Relaxed structures from a DFT study of Ir on In's site in InAs (F-43m)

They can include metastable forms and reference structures, such as a clean host or a free molecule. Learned potentials proposed many of the starting structures, and made any amorphous part.

A periodic cell (As64In63Ir, charge +2), relaxed in r2SCAN+rVV10:
128
Lattice="-12.1647 0 12.1647 0 12.1647 12.1647 -12.1647 12.1647 0" pbc="T T T"
In -3.028 3.031 0.043
In -6.08 6.088 0.008
In -9.134 9.147 0.032
In -3.031 0.04 3.03
In -0.042 3.031 3.026
In -6.095 3.059 3.05
In -9.118 6.087 3.048
In -12.134 9.147 3.03
In -9.137 12.135 3.027
In -3.053 6.1 3.054
In -6.075 9.123 3.053
As -4.562 4.566 4.562
As -7.602 7.609 4.562
As -10.649 10.656 4.575
As -13.683 13.685 4.575
In -6.082 0.014 6.082
In -9.116 3.059 6.072
In -3.049 3.059 6.093
In -12.159 6.087 6.085
In -6.083 6.088 6.083
In -0.007 6.087 6.081
In -15.202 9.133 6.091
In -9.114 9.124 6.088
In -3.051 9.123 6.077
In -12.164 12.17 6.106
In -9.128 15.207 6.087
As -7.603 4.566 7.603
As -10.649 7.613 7.603
As -4.562 7.608 7.603
As -13.686 10.647 7.609
As -7.606 10.659 7.605
As -16.722 13.684 7.606
As -10.642 13.693 7.609
As -13.678 16.731 7.608
In -9.133 0.041 9.134
In -12.123 3.033 9.137
In -6.07 3.059 9.116
In -15.201 6.089 9.13
In -9.113 6.099 9.111
In -3.046 6.087 9.118
In -18.238 9.132 9.128
In -12.164 9.133 9.13
In -6.091 9.123 9.112
In -0.031 9.147 9.136
In -3.027 12.134 9.139
In -15.198 12.171 9.13
In -9.13 12.169 9.13
In -12.164 15.206 9.131
In -6.087 15.207 9.129
In -9.127 18.247 9.128
As -10.646 4.582 10.646
As -13.686 7.612 10.642
As -7.604 7.612 10.649
As -16.718 10.647 10.643
As -10.646 10.649 10.646
As -4.577 10.654 10.649
As -19.752 13.685 10.646
As -13.682 13.688 10.647
As -7.61 13.693 10.643
As -10.643 16.729 10.643
As -16.72 16.732 10.652
As -13.679 19.769 10.65
In -9.136 3.033 12.123
In -3.031 9.146 12.133
Ir -12.166 0.011 12.166
In -12.165 6.108 12.164
In -6.084 6.088 12.158
In -15.199 9.133 12.165
In -9.13 9.133 12.164
In -18.221 12.171 12.166
In -12.164 12.168 12.165
In -6.108 12.17 12.164
In -15.198 15.207 12.165
In -9.131 15.206 12.165
In -12.165 18.236 12.165
As -22.95 13.546 13.541
As -13.541 22.958 13.54
As -13.684 4.583 13.684
As -16.724 7.613 13.68
As -10.643 7.611 13.686
As -13.683 10.649 13.684
As -7.61 10.647 13.686
As -19.752 10.655 13.681
As -16.719 13.694 13.687
As -10.646 13.688 13.683
As -4.578 13.685 13.684
As -19.788 16.71 13.686
As -13.685 16.729 13.687
As -7.609 16.732 13.678
As -16.71 19.791 13.689
As -10.65 19.769 13.68
In -9.129 6.089 15.2
In -12.165 9.133 15.2
In -6.09 9.133 15.201
In -15.199 12.169 15.2
In -9.131 12.17 15.2
In -18.242 15.208 15.201
In -12.165 15.206 15.199
In -15.202 18.247 15.202
As -13.68 7.613 16.726
As -10.643 10.647 16.72
As -16.723 10.659 16.725
As -19.786 13.695 16.707
As -13.687 13.693 16.721
As -7.607 13.684 16.724
As -22.808 16.709 16.704
As -16.727 16.732 16.728
As -10.652 16.732 16.722
As -19.767 19.767 16.725
As -13.689 19.791 16.71
As -16.708 22.809 16.708
In -9.127 9.132 18.239
In -18.247 12.168 18.248
In -12.165 12.17 18.223
In -15.202 15.207 18.243
In -18.247 18.251 18.247
As -13.679 10.655 19.755
As -16.707 13.695 19.788
As -10.646 13.684 19.754
As -19.765 16.731 19.766
As -13.687 16.71 19.789
As -22.804 19.79 19.784
As -16.726 19.767 19.767
As -19.784 22.809 19.785
As -16.705 16.709 22.809
As -19.783 19.791 22.805
As -13.541 13.546 22.951
As -22.954 22.963 22.955

A periodic cell (As64In63Ir, charge +1, atomic moments summing to 0.7 μB), relaxed in r2SCAN+rVV10:
128
Lattice="-12.1647 0 12.1647 0 12.1647 12.1647 -12.1647 12.1647 0" pbc="T T T"
Ir -0.006 0.004 0.005
In -6.087 6.086 0.003
In -9.151 9.171 0.022
In -3.02 0.028 3.023
In -6.09 3.047 3.042
In -9.124 6.089 3.04
In -3.036 6.059 3.037
In -6.071 9.106 3.044
In -12.146 9.166 3.021
In -9.137 12.156 3.03
In -12.168 15.169 3.027
As -4.561 4.554 4.561
As -7.601 7.598 4.564
As -10.638 10.65 4.579
As -13.68 13.682 4.576
In -6.081 0.011 6.083
In -9.121 3.047 6.072
In -3.043 3.049 6.092
In -12.162 6.087 6.077
In -6.083 6.073 6.082
In -0.001 6.086 6.088
In -15.205 9.133 6.084
In -9.121 9.105 6.095
In -3.044 9.105 6.071
In -12.162 12.165 6.103
In -6.083 12.155 6.083
In -9.123 15.216 6.093
As -7.604 4.554 7.604
As -10.648 7.59 7.616
As -4.564 7.598 7.601
As -13.685 10.639 7.612
As -7.606 10.643 7.608
As -16.722 13.683 7.607
As -10.64 13.694 7.61
As -13.682 16.731 7.609
In -9.143 0.031 9.142
In -6.074 3.048 9.122
In -15.206 6.081 9.124
In -9.128 6.06 9.13
In -3.041 6.089 9.124
In -18.248 9.133 9.126
In -12.165 9.119 9.133
In -6.093 9.105 9.121
In -0.02 9.168 9.147
In -15.201 12.166 9.129
In -9.129 12.165 9.13
In -3.028 12.156 9.134
In -12.164 15.212 9.132
In -6.09 15.214 9.126
As -13.682 7.591 10.647
As -7.614 7.591 10.648
As -16.719 10.639 10.645
As -10.645 10.641 10.647
As -4.575 10.651 10.637
As -19.755 13.682 10.649
As -13.684 13.689 10.646
As -7.608 13.692 10.642
As -16.721 16.731 10.647
As -10.643 16.739 10.644
As -13.683 19.781 10.646
As -10.654 4.535 10.654
In -3.019 9.166 12.143
In -12.164 6.071 12.166
In -6.077 6.086 12.162
In -15.197 9.119 12.164
In -9.131 9.118 12.166
In -18.229 12.165 12.168
In -12.165 12.166 12.165
In -6.101 12.163 12.163
In -21.302 15.172 12.159
In -15.199 15.211 12.166
In -9.131 15.211 12.164
In -3.022 15.168 12.171
In -12.165 18.256 12.164
As -22.937 13.538 13.549
As -13.548 22.955 13.549
As -13.674 4.534 13.677
As -16.714 7.591 13.682
As -10.645 7.591 13.684
As -13.682 10.641 13.684
As -7.61 10.638 13.685
As -19.753 10.652 13.693
As -16.72 13.693 13.688
As -10.645 13.688 13.684
As -4.573 13.679 13.68
As -19.778 16.715 13.684
As -13.685 16.739 13.685
As -7.608 16.73 13.683
As -16.71 19.799 13.677
As -10.649 19.78 13.683
In -12.163 9.118 15.198
In -6.081 9.132 15.205
In -15.201 12.165 15.2
In -9.128 12.165 15.201
In -18.238 15.216 15.205
In -12.166 15.211 15.198
In -21.286 18.246 15.206
In -15.2 18.269 15.198
As -13.68 7.591 16.715
As -16.722 10.643 16.722
As -10.643 10.638 16.718
As -19.777 13.694 16.717
As -13.687 13.693 16.72
As -7.606 13.682 16.722
As -22.808 16.714 16.715
As -16.723 16.748 16.722
As -10.647 16.73 16.721
As -19.768 19.774 16.724
As -13.679 19.798 16.711
As -16.71 22.817 16.711
In -9.122 9.132 18.247
In -12.167 12.163 18.226
In -15.205 15.216 18.237
In -18.246 18.261 18.247
As -13.691 10.651 19.752
As -16.716 13.694 19.776
As -10.65 13.682 19.753
As -19.77 16.748 19.773
As -13.684 16.715 19.778
As -22.815 19.801 19.785
As -16.724 19.774 19.771
As -19.783 22.818 19.784
In -12.159 15.172 21.301
In -21.294 18.27 21.296
As -16.712 16.712 22.812
As -19.786 19.803 22.819
As -13.548 13.537 22.935
As -22.951 22.97 22.949

A periodic cell (As27In26Ir, charge +2), relaxed in HSE06:
54
Lattice="9.1235 0 -9.1235 0 9.1235 -9.1235 9.1235 9.1235 0" pbc="T T T"
As 10.476 10.49 -16.897
As 16.833 16.862 -16.836
As 13.678 13.669 -16.723
As 10.643 7.615 -13.67
As 7.609 10.635 -13.659
As 13.685 10.665 -13.684
As 10.647 13.67 -13.691
As 16.723 13.673 -13.681
As 13.684 16.705 -13.686
In 6.093 6.081 -12.154
In 12.153 12.159 -12.152
In 9.127 9.121 -12.139
As 10.64 4.58 -10.643
As 7.604 7.598 -10.644
As 13.668 7.613 -10.64
As 4.59 10.635 -10.637
As 10.641 10.645 -10.64
As 7.617 13.686 -10.63
As 13.689 13.672 -10.647
As 16.889 10.498 -10.476
As 10.538 16.863 -10.532
In 6.087 3.037 -9.066
In 3.046 6.1 -9.084
In 9.123 6.102 -9.123
In 6.111 9.121 -9.12
In 12.138 9.119 -9.123
In 9.125 12.154 -9.121
Ir 9.119 18.189 -9.126
As 7.604 4.58 -7.606
As 4.58 7.615 -7.603
As 10.641 7.596 -7.603
As 7.607 10.645 -7.604
As 13.656 10.634 -7.609
As 10.631 13.686 -7.614
In 6.071 0.059 -6.069
In 9.071 3.035 -6.091
In 3.038 3.068 -6.083
In 0.035 6.101 -6.078
In 6.071 6.084 -6.064
In 12.155 6.078 -6.092
In 3.03 9.106 -6.094
In 9.122 9.119 -6.103
In 6.095 12.159 -6.092
As 4.562 4.554 -4.561
As 7.605 7.613 -4.572
As 10.638 10.635 -4.587
In 3.056 0.059 -3.052
In 3.058 6.082 -3.054
In 0.052 3.035 -3.033
In 6.089 3.068 -3.035
In 9.097 6.098 -3.039
In 6.095 9.104 -3.025
In 3.033 3.034 -0.054
In 6.082 6.097 -0.033

A periodic cell (As27In26Ir, charge +1, net moment 1 μB), relaxed in HSE06:
54
Lattice="9.1235 0 -9.1235 0 9.1235 -9.1235 9.1235 9.1235 0" pbc="T T T"
As 16.856 16.883 -16.865
As 10.538 10.453 -16.826
As 13.688 13.691 -16.732
In 9.147 6.136 -15.216
In 9.124 12.131 -15.206
As 10.658 7.608 -13.661
As 7.614 10.638 -13.655
As 13.685 10.679 -13.683
As 10.645 13.691 -13.679
As 16.731 13.689 -13.689
As 13.686 16.724 -13.684
In 6.086 6.082 -12.157
In 12.158 12.177 -12.15
In 9.131 9.115 -12.137
As 13.661 7.606 -10.658
As 10.636 4.527 -10.634
As 7.611 7.586 -10.636
As 4.589 10.636 -10.632
As 10.639 10.653 -10.639
As 7.612 13.706 -10.638
As 13.683 13.689 -10.632
As 16.827 10.442 -10.547
As 10.504 16.883 -10.516
Ir 9.122 0.018 -9.125
In 3.025 6.137 -9.093
In 9.123 6.064 -9.122
In 15.219 6.132 -9.146
In 6.108 9.114 -9.115
In 12.139 9.113 -9.13
In 3.034 12.128 -9.126
In 15.22 12.126 -9.106
In 9.121 12.174 -9.124
As 7.614 4.527 -7.606
As 4.584 7.609 -7.587
As 10.635 7.586 -7.611
As 13.657 10.633 -7.613
As 7.606 10.653 -7.607
As 10.633 13.702 -7.61
In 6.093 0.057 -6.085
In 3.035 3.068 -6.09
In 6.085 6.053 -6.084
In 12.162 6.083 -6.086
In 3.059 9.121 -6.061
In 9.116 9.114 -6.107
In 6.09 12.177 -6.092
As 4.562 4.547 -4.561
As 7.59 7.604 -4.586
As 10.634 10.636 -4.593
In 6.062 9.111 -3.064
In 3.036 0.057 -3.034
In 6.093 3.066 -3.029
In 3.039 6.053 -3.036
In 9.107 6.131 -3.033
In 9.136 12.129 -3.034

A periodic cell (As27In26Ir), relaxed in HSE06:
54
Lattice="9.1235 0 -9.1235 0 9.1235 -9.1235 9.1235 9.1235 0" pbc="T T T"
As 16.921 16.935 -16.927
As 10.622 10.404 -16.732
As 13.698 13.709 -16.748
In 9.134 6.17 -15.245
In 9.165 12.102 -15.213
In 15.214 12.197 -15.213
In 12.174 15.204 -15.199
As 10.663 7.594 -13.653
As 7.614 10.639 -13.664
As 13.685 10.697 -13.684
As 10.63 13.709 -13.671
As 16.748 13.705 -13.693
As 13.686 16.756 -13.684
In 6.089 12.177 -12.153
In 12.16 12.197 -12.152
In 15.199 15.203 -12.167
In 9.131 9.114 -12.144
As 13.655 7.589 -10.665
As 10.624 4.484 -10.624
As 7.608 7.581 -10.636
As 16.749 10.367 -10.635
As 4.576 10.637 -10.629
As 10.642 10.658 -10.64
As 7.605 13.712 -10.646
As 13.679 13.705 -10.613
As 10.436 16.933 -10.456
In 15.237 12.085 -9.154
Ir 9.127 0.18 -9.121
In 9.124 6.046 -9.122
In 2.993 6.171 -9.107
In 15.251 6.167 -9.134
In 6.099 9.114 -9.114
In 12.148 9.111 -9.132
In 3.021 12.096 -9.08
In 9.122 12.188 -9.124
As 7.624 4.485 -7.62
As 4.587 7.596 -7.582
As 10.638 7.58 -7.609
As 13.667 10.634 -7.614
As 7.604 10.657 -7.605
As 10.64 13.709 -7.602
In 6.13 0.037 -6.123
In 3.037 3.056 -6.089
In 6.102 6.027 -6.109
In 9.115 9.112 -6.101
In 3.102 9.109 -6.014
As 4.562 4.548 -4.56
As 7.582 7.586 -4.596
As 10.634 10.636 -4.584
In 6.014 9.095 -3.115
In 2.996 0.037 -2.996
In 3.017 6.027 -3.017
In 9.119 6.164 -3.005
In 9.092 12.091 -3.021

A periodic cell (As27In26Ir, charge -2), relaxed in HSE06:
54
Lattice="9.1235 0 -9.1235 0 9.1235 -9.1235 9.1235 9.1235 0" pbc="T T T"
In 12.087 12.139 -18.17
As 10.481 10.496 -16.865
As 16.971 16.775 -16.948
As 13.674 13.696 -16.736
In 12.087 9.195 -15.264
In 9.198 12.147 -15.262
In 15.333 18.208 -15.331
In 15.163 12.162 -15.194
In 12.19 15.219 -15.188
As 10.642 7.581 -13.72
As 7.622 10.641 -13.725
As 13.669 10.606 -13.7
As 10.65 13.696 -13.695
As 16.69 13.703 -13.696
As 13.673 16.822 -13.695
In 12.163 6.096 -12.158
In 9.127 9.107 -12.194
In 6.057 12.113 -12.179
In 12.183 12.163 -12.198
In 15.163 15.229 -12.195
In 15.255 9.194 -12.133
In 18.162 12.166 -12.133
In 9.135 15.197 -12.128
In 12.022 18.211 -12.052
As 10.636 4.55 -10.652
As 7.586 7.603 -10.654
As 13.729 7.59 -10.653
As 10.654 10.627 -10.663
As 7.582 13.633 -10.666
As 13.67 13.702 -10.658
As 16.851 10.522 -10.55
As 4.504 10.636 -10.626
As 10.38 16.782 -10.433
In 15.258 12.153 -9.21
In 12.085 15.213 -9.154
In 9.118 6.076 -9.128
In 6.04 9.107 -9.119
In 12.194 9.108 -9.14
Ir 18.216 9.152 -9.147
In 9.118 12.141 -9.128
In 6.144 15.21 -9.102
As 7.597 4.548 -7.609
As 4.505 7.587 -7.606
As 10.647 7.605 -7.605
As 7.576 10.628 -7.598
As 13.73 10.638 -7.635
As 10.654 13.631 -7.59
In 6.075 6.096 -6.099
In 9.108 9.11 -6.065
In 12.183 12.114 -6.075
In 9.098 15.195 -6.129
As 4.558 4.55 -4.566
As 7.592 7.584 -4.54
As 10.611 10.646 -4.535

A periodic cell (As27In26Ir, charge -4), relaxed in HSE06:
54
Lattice="9.1235 0 -9.1235 0 9.1235 -9.1235 9.1235 9.1235 0" pbc="T T T"
In 12.079 12.069 -18.126
In 15.27 15.31 -18.122
As 10.421 10.407 -16.95
As 13.675 13.673 -16.76
As 16.827 16.951 -16.811
In 12.081 9.253 -15.286
In 9.241 12.063 -15.284
In 18.141 15.3 -15.262
In 15.171 12.203 -15.159
In 12.161 15.144 -15.206
In 15.217 18.215 -15.199
As 10.639 7.626 -13.714
As 13.682 10.617 -13.681
As 7.591 10.684 -13.683
As 10.605 13.675 -13.695
As 16.775 13.668 -13.663
As 13.712 16.65 -13.694
In 9.123 9.142 -12.178
In 12.198 12.202 -12.197
In 15.228 15.142 -12.153
In 12.21 18.202 -12.185
In 12.145 6.135 -12.127
In 15.291 9.271 -12.064
In 18.145 12.056 -12.066
In 6.113 12.227 -12.118
In 9.233 15.304 -12.095
As 10.654 4.518 -10.645
As 7.609 7.596 -10.632
As 13.725 7.632 -10.627
As 4.555 10.676 -10.646
As 10.65 10.673 -10.638
As 13.716 13.663 -10.607
As 7.619 13.786 -10.616
As 10.608 16.924 -10.581
As 16.97 10.399 -10.4
In 15.302 12.057 -9.222
In 12.128 15.283 -9.226
In 9.125 6.028 -9.11
In 6.066 9.14 -9.114
In 12.191 9.144 -9.106
In 9.129 12.226 -9.11
Ir 9.163 18.066 -9.138
As 7.594 4.516 -7.581
As 4.531 7.622 -7.598
As 10.643 7.597 -7.595
As 7.604 10.672 -7.587
As 13.698 10.683 -7.576
As 10.643 13.78 -7.605
In 3.02 3.101 -6.09
In 6.113 6.131 -6.088
In 9.132 9.141 -6.044
As 4.566 4.612 -4.545
As 7.607 7.634 -4.508
As 10.671 10.671 -4.536

A periodic cell (As27In26Ir, charge -3, net moment 1 μB), relaxed in HSE06:
54
Lattice="9.1235 0 -9.1235 0 9.1235 -9.1235 9.1235 9.1235 0" pbc="T T T"
In 12.114 12.125 -18.155
In 15.277 15.264 -18.159
As 10.502 10.502 -16.86
As 16.918 16.881 -16.891
As 13.687 13.694 -16.729
In 12.111 9.212 -15.252
In 18.181 15.252 -15.259
In 15.288 18.205 -15.264
In 9.215 12.127 -15.248
In 15.179 12.181 -15.169
In 12.185 15.196 -15.187
As 10.64 7.604 -13.713
As 13.69 10.616 -13.677
As 7.607 10.665 -13.699
As 10.646 13.692 -13.684
As 16.738 13.691 -13.675
As 13.696 16.752 -13.682
In 9.131 9.132 -12.182
In 12.198 12.18 -12.187
In 15.2 15.194 -12.174
In 12.161 6.125 -12.14
In 15.274 9.22 -12.092
In 18.173 12.123 -12.106
In 6.089 12.176 -12.144
In 9.204 15.252 -12.102
In 12.105 18.195 -12.092
As 10.657 4.54 -10.646
As 7.606 7.603 -10.639
As 13.729 7.611 -10.626
As 4.537 10.654 -10.635
As 10.653 10.656 -10.644
As 7.604 13.718 -10.638
As 13.702 13.688 -10.633
As 16.892 10.499 -10.485
As 10.485 16.857 -10.471
In 15.271 12.12 -9.197
In 12.119 15.245 -9.187
In 9.128 6.053 -9.117
Ir 0.027 9.145 -9.122
In 6.064 9.129 -9.111
In 12.194 9.135 -9.115
In 9.129 12.199 -9.114
As 7.6 4.539 -7.586
As 4.529 7.604 -7.601
As 10.648 7.603 -7.597
As 7.6 10.654 -7.589
As 13.719 10.659 -7.593
As 10.659 13.708 -7.588
In 3.052 3.051 -6.071
In 6.103 6.123 -6.083
In 9.127 9.131 -6.048
As 4.57 4.588 -4.549
As 7.616 7.609 -4.514
As 10.653 10.657 -4.529

A periodic cell (As27In26Ir, charge -1, net moment 1 μB), relaxed in HSE06:
54
Lattice="9.1235 0 -9.1235 0 9.1235 -9.1235 9.1235 9.1235 0" pbc="T T T"
In 12.129 12.121 -18.176
In 15.259 15.254 -18.233
As 16.941 16.856 -16.933
As 10.575 10.477 -16.768
As 13.692 13.708 -16.731
In 6.17 9.124 -15.281
In 12.165 9.145 -15.186
In 9.184 12.129 -15.218
In 15.192 12.182 -15.195
In 12.181 15.214 -15.187
In 18.237 15.252 -15.245
As 10.653 7.584 -13.675
As 7.621 10.638 -13.685
As 13.681 10.654 -13.681
As 10.642 13.709 -13.67
As 16.725 13.707 -13.688
As 13.682 16.786 -13.68
In 9.132 9.109 -12.158
In 15.195 9.141 -12.176
In 6.077 12.143 -12.155
In 12.173 12.183 -12.164
In 15.184 15.214 -12.171
In 12.15 6.052 -12.141
In 18.185 12.121 -12.134
In 9.128 15.248 -12.12
As 13.687 7.586 -10.653
As 10.631 4.506 -10.632
As 7.602 7.587 -10.634
As 16.796 10.45 -10.587
As 4.544 10.635 -10.617
As 10.648 10.645 -10.643
As 7.593 13.676 -10.649
As 13.674 13.706 -10.623
As 10.411 16.858 -10.441
In 15.243 12.112 -9.177
Ir 9.128 0.118 -9.113
In 9.121 6.047 -9.118
In 6.075 9.108 -9.107
In 12.166 9.106 -9.13
In 9.121 12.171 -9.119
In 12.1 15.26 -9.124
As 7.608 4.507 -7.605
As 4.552 7.589 -7.585
As 10.637 7.587 -7.603
As 7.593 10.646 -7.595
As 13.695 10.632 -7.619
As 10.647 13.674 -7.588
In 6.089 6.052 -6.095
In 9.109 9.107 -6.078
In 12.168 12.144 -6.077
As 4.559 4.541 -4.555
As 7.584 7.583 -4.563
As 10.62 10.637 -4.554
In 2.95 0.003 -2.954

A periodic cell (As27In26Ir, net moment 2 μB), relaxed in HSE06:
54
Lattice="9.1235 0 -9.1235 0 9.1235 -9.1235 9.1235 9.1235 0" pbc="T T T"
As 10.507 10.521 -16.854
As 16.892 16.791 -16.879
As 13.682 13.69 -16.728
In 12.126 9.16 -15.239
In 15.196 12.167 -15.199
In 12.174 15.218 -15.198
As 10.652 7.607 -13.691
As 7.62 10.643 -13.69
As 13.683 10.638 -13.686
As 10.647 13.69 -13.687
As 16.72 13.693 -13.686
As 13.683 16.771 -13.685
In 9.131 9.118 -12.163
In 12.172 12.167 -12.171
In 15.195 15.22 -12.171
In 9.114 3.041 -12.137
In 15.242 9.16 -12.132
As 10.646 4.57 -10.645
As 7.6 7.604 -10.645
As 13.7 7.609 -10.649
As 4.552 10.641 -10.626
As 10.651 10.643 -10.649
As 7.6 13.661 -10.648
As 13.684 13.692 -10.643
As 16.858 10.531 -10.524
As 10.481 16.793 -10.486
In 6.117 3.035 -9.133
In 12.127 3.03 -9.11
In 3.017 6.096 -9.103
In 9.124 6.087 -9.122
In 6.081 9.117 -9.114
In 12.168 9.117 -9.129
In 9.125 12.153 -9.121
In 6.109 15.217 -9.135
Ir 9.117 18.232 -9.128
As 7.602 4.57 -7.6
As 4.551 7.609 -7.594
As 10.646 7.604 -7.601
As 7.596 10.643 -7.596
As 13.697 10.64 -7.62
As 10.65 13.659 -7.595
In 6.147 0.019 -6.139
In 3.055 3.029 -6.073
In 9.137 3.034 -6.112
In 0.018 6.091 -6.096
In 6.078 6.094 -6.074
In 9.118 9.118 -6.08
As 4.564 4.557 -4.559
As 7.598 7.607 -4.551
As 10.627 10.644 -4.555
In 2.978 0.021 -2.98
In 6.075 3.029 -3.045
In 3.051 6.094 -3.042
In 9.112 6.09 -3.022

A periodic cell (As27In26Ir, charge +2), relaxed in DD-RSH-CAM:
54
Lattice="9.1235 0 -9.1235 0 9.1235 -9.1235 9.1235 9.1235 0" pbc="T T T"
As 10.465 10.481 -16.911
As 16.839 16.87 -16.842
As 13.679 13.669 -16.728
As 10.644 7.616 -13.674
As 7.61 10.637 -13.66
As 13.686 10.655 -13.684
As 10.64 13.671 -13.69
As 16.728 13.672 -13.682
As 13.684 16.709 -13.686
In 6.092 6.079 -12.154
In 12.155 12.157 -12.156
In 9.128 9.121 -12.141
As 10.64 4.581 -10.642
As 7.603 7.598 -10.645
As 13.671 7.615 -10.641
As 4.59 10.637 -10.637
As 10.642 10.647 -10.641
As 7.615 13.686 -10.632
As 13.688 13.672 -10.642
As 16.9 10.491 -10.464
As 10.534 16.87 -10.524
In 6.092 3.034 -9.063
In 3.042 6.101 -9.08
In 9.123 6.101 -9.123
In 6.109 9.12 -9.119
In 12.139 9.119 -9.124
In 9.124 12.154 -9.122
Ir 9.118 18.183 -9.127
As 7.606 4.581 -7.605
As 4.577 7.617 -7.602
As 10.643 7.597 -7.601
As 7.606 10.647 -7.603
As 13.657 10.636 -7.609
As 10.633 13.685 -7.612
In 6.072 0.064 -6.07
In 9.071 3.029 -6.096
In 3.039 3.065 -6.081
In 0.037 6.102 -6.082
In 6.072 6.086 -6.064
In 12.155 6.075 -6.092
In 3.024 9.107 -6.1
In 9.121 9.119 -6.102
In 6.092 12.157 -6.09
As 4.562 4.558 -4.561
As 7.605 7.615 -4.568
As 10.636 10.637 -4.586
In 3.056 6.085 -3.054
In 3.054 0.064 -3.049
In 0.054 3.031 -3.028
In 6.088 3.066 -3.038
In 9.094 6.1 -3.036
In 6.101 9.106 -3.019
In 3.03 3.03 -0.057
In 6.084 6.099 -0.036

A periodic cell (As27In26Ir, charge +1, net moment 1 μB), relaxed in DD-RSH-CAM:
54
Lattice="9.1235 0 -9.1235 0 9.1235 -9.1235 9.1235 9.1235 0" pbc="T T T"
As 16.864 16.891 -16.874
As 10.543 10.445 -16.82
As 13.69 13.691 -16.738
In 9.148 6.138 -15.221
In 9.128 12.125 -15.214
As 10.657 7.608 -13.664
As 7.616 10.64 -13.659
As 13.686 10.675 -13.683
As 10.638 13.692 -13.678
As 16.738 13.69 -13.689
As 13.685 16.732 -13.685
In 6.085 6.08 -12.159
In 12.159 12.177 -12.153
In 9.131 9.115 -12.14
As 13.663 7.605 -10.657
As 10.635 4.527 -10.632
As 7.608 7.586 -10.638
As 16.824 10.431 -10.551
As 4.585 10.638 -10.63
As 10.64 10.654 -10.64
As 7.609 13.705 -10.639
As 13.682 13.689 -10.626
As 10.495 16.89 -10.508
Ir 9.122 0.026 -9.125
In 3.021 6.139 -9.093
In 9.124 6.065 -9.122
In 15.223 6.134 -9.147
In 6.105 9.114 -9.116
In 12.142 9.113 -9.13
In 3.025 12.122 -9.122
In 15.227 12.12 -9.108
In 9.121 12.175 -9.124
As 7.616 4.527 -7.607
As 4.582 7.609 -7.588
As 10.638 7.587 -7.607
As 13.659 10.635 -7.613
As 7.605 10.655 -7.606
As 10.635 13.702 -7.609
In 6.098 0.058 -6.091
In 3.036 3.063 -6.088
In 6.087 6.055 -6.086
In 12.164 6.08 -6.085
In 3.058 9.12 -6.062
In 9.115 9.114 -6.105
In 6.089 12.177 -6.09
As 4.562 4.551 -4.561
As 7.59 7.604 -4.584
As 10.633 10.637 -4.589
In 6.062 9.109 -3.063
In 3.03 0.058 -3.028
In 6.09 3.061 -3.031
In 3.036 6.054 -3.035
In 9.105 6.132 -3.028
In 9.133 12.123 -3.025

A periodic cell (As27In26Ir), relaxed in DD-RSH-CAM:
54
Lattice="9.1235 0 -9.1235 0 9.1235 -9.1235 9.1235 9.1235 0" pbc="T T T"
As 16.928 16.943 -16.934
As 13.699 13.71 -16.752
As 10.622 10.394 -16.731
In 9.131 6.175 -15.249
In 9.172 12.097 -15.216
In 15.215 12.199 -15.215
In 12.175 15.204 -15.199
As 10.663 7.593 -13.654
As 7.615 10.64 -13.666
As 13.686 10.702 -13.684
As 10.627 13.711 -13.67
As 16.752 13.707 -13.694
As 13.686 16.758 -13.684
In 6.089 12.177 -12.153
In 12.159 12.199 -12.15
In 15.199 15.203 -12.168
In 9.131 9.114 -12.145
As 13.655 7.588 -10.665
As 10.623 4.479 -10.623
As 7.608 7.58 -10.636
As 16.747 10.357 -10.637
As 4.574 10.638 -10.629
As 10.641 10.658 -10.64
As 7.605 13.714 -10.646
As 13.678 13.706 -10.609
As 10.43 16.942 -10.449
In 15.241 12.079 -9.16
Ir 9.126 0.188 -9.122
In 9.124 6.045 -9.122
In 2.989 6.176 -9.11
In 15.255 6.171 -9.131
In 6.098 9.113 -9.114
In 12.149 9.111 -9.132
In 3.017 12.091 -9.073
In 9.121 12.189 -9.124
As 7.625 4.48 -7.621
As 4.587 7.595 -7.582
As 10.638 7.579 -7.609
As 13.669 10.634 -7.614
As 7.605 10.658 -7.606
As 10.639 13.711 -7.602
In 6.134 0.034 -6.127
In 3.037 3.056 -6.089
In 6.104 6.025 -6.111
In 9.115 9.111 -6.1
In 3.105 9.111 -6.011
As 4.562 4.549 -4.56
As 7.582 7.585 -4.596
As 10.634 10.636 -4.582
In 6.011 9.094 -3.118
In 2.993 0.034 -2.993
In 3.014 6.025 -3.015
In 9.122 6.169 -3.001
In 9.086 12.086 -3.017

A periodic cell (As27In26Ir, charge -2), relaxed in DD-RSH-CAM:
54
Lattice="9.1235 0 -9.1235 0 9.1235 -9.1235 9.1235 9.1235 0" pbc="T T T"
In 12.084 12.136 -18.163
As 16.976 16.776 -16.952
As 10.473 10.489 -16.872
As 13.675 13.698 -16.738
In 12.083 9.199 -15.268
In 9.205 12.145 -15.265
In 15.337 18.206 -15.335
In 15.162 12.162 -15.194
In 12.19 15.22 -15.187
As 10.643 7.581 -13.722
As 7.623 10.643 -13.728
As 13.669 10.602 -13.7
As 10.649 13.698 -13.694
As 16.69 13.705 -13.697
As 13.673 16.828 -13.695
In 12.163 6.097 -12.157
In 9.127 9.107 -12.196
In 6.056 12.11 -12.18
In 12.183 12.162 -12.199
In 15.162 15.232 -12.196
In 15.258 9.198 -12.131
In 18.156 12.166 -12.131
In 9.137 15.198 -12.126
In 12.017 18.208 -12.048
As 10.638 4.547 -10.653
As 7.587 7.603 -10.653
As 13.732 7.59 -10.654
As 10.654 10.627 -10.663
As 7.58 13.633 -10.667
As 13.668 13.705 -10.657
As 4.5 10.637 -10.624
As 16.857 10.517 -10.545
As 10.376 16.783 -10.429
In 15.261 12.152 -9.216
In 12.082 15.215 -9.155
In 9.118 6.073 -9.128
In 6.038 9.107 -9.119
In 12.195 9.108 -9.14
Ir 18.215 9.147 -9.148
In 9.118 12.142 -9.128
In 6.147 15.211 -9.101
As 7.597 4.545 -7.607
As 4.502 7.588 -7.605
As 10.646 7.605 -7.606
As 7.577 10.627 -7.598
As 13.733 10.639 -7.636
As 10.655 13.631 -7.588
In 6.075 6.096 -6.099
In 9.108 9.11 -6.063
In 12.185 12.112 -6.074
In 9.097 15.196 -6.131
As 4.558 4.551 -4.566
As 7.591 7.584 -4.538
As 10.609 10.648 -4.532
